Gd5CuBi3 (P-62m)

The starting structure is Materials Project mp-581831.

VASP relaxed the atoms and the lattice in PBE+U, with PBE PAW potentials (Cu, Gd, Bi), a 520 eV cutoff, Gaussian smearing of 0.1 eV, U = 6 eV on Gd f and 4×3×3 k-points along the computed cell's own vectors. The spins are collinear and spin–orbit coupling is left out, so no moment has an orbital part. An atom's moment is the part within a sphere round it, so the atoms' moments needn't add up to the cell's. In a test, a search of spin orders like the one below ended with antiparallel spins for three in four known antiferromagnets, and with parallel ones for seven in eight ferromagnets.

Computing times, on virtual CPUs of a shared server
Method | k-points | Work | Runs | Total CPU time
PBE+U (VASP) | 4×3×3 | 1 cell of 18 atoms, relaxed | 10 | 78 h
A total includes any relaxation, mostly from another method's geometry, and further runs for band edges, spin states, other properties or references, whose cells and meshes can differ.

The PBE+U formation energy is against the pure elements, each relaxed by the same method, and has no fitted corrections. In a test on known compounds, such values lay typically 0.05 eV per atom from measured enthalpies, and over 0.18 in one case of ten. It doesn't show whether the crystal is stable against other compounds.

The crystal is hexagonal (P-62m). Its 18-atom cell in extended XYZ format, in Å:
18
Lattice="6.5624 0 0 0 8.1769 4.7209 0 -8.1769 4.7209" pbc="T T T"
Cu 4.809 0 9.441
Cu 1.753 0 9.441
Gd 0 -2.056 8.255
Gd 3.281 -6.044 5.952
Gd 1.642 2.726 4.721
Gd 3.281 0 6.979
Gd 1.642 -2.726 4.721
Gd 0 2.056 8.255
Gd 4.92 -2.726 4.721
Gd 3.281 6.044 5.952
Gd 0 0 2.373
Gd 4.92 2.726 4.721
Bi 0 0 5.772
Bi 3.281 0 3.627
Bi 0 -4.999 6.555
Bi 3.281 3.141 7.628
Bi 0 4.999 6.555
Bi 3.281 -3.141 7.628

Spin moments in μB, in the same order of atoms:
PBE+U: 0.07 0.07 7.10 7.10 7.21 7.10 7.21 7.10 7.21 7.10 7.10 7.21 −0.12 −0.12 −0.12 −0.12 −0.12 −0.12

Property | Method and value
Net spin moment of the 18-atom cell | PBE+U gives 78.39 μB
Formation energy | PBE+U gives −0.668 eV/atom
Volume | PBE+U gives 28.15 Å³ per atom

In PBE+U the state given has parallel spins, and no gap or one of under 0.1 eV. Its spins started with sizes of 7 μB on Gd. The crystal was first relaxed from a start with parallel spins, and two other patterns of signs were then tried at that geometry. The first state is the one given. The nearest other had antiparallel spins that don't cancel, with a net moment of 62.69 μB for this cell, and lay 16 meV per atom of Gd above it. An order that wasn't tried may lie lower. The relaxation kept the symmetry of the atoms and their starting spins. Any distortions of under 0.02 Å were then averaged out. The crystal started in the space group Amm2 and ended in P-62m.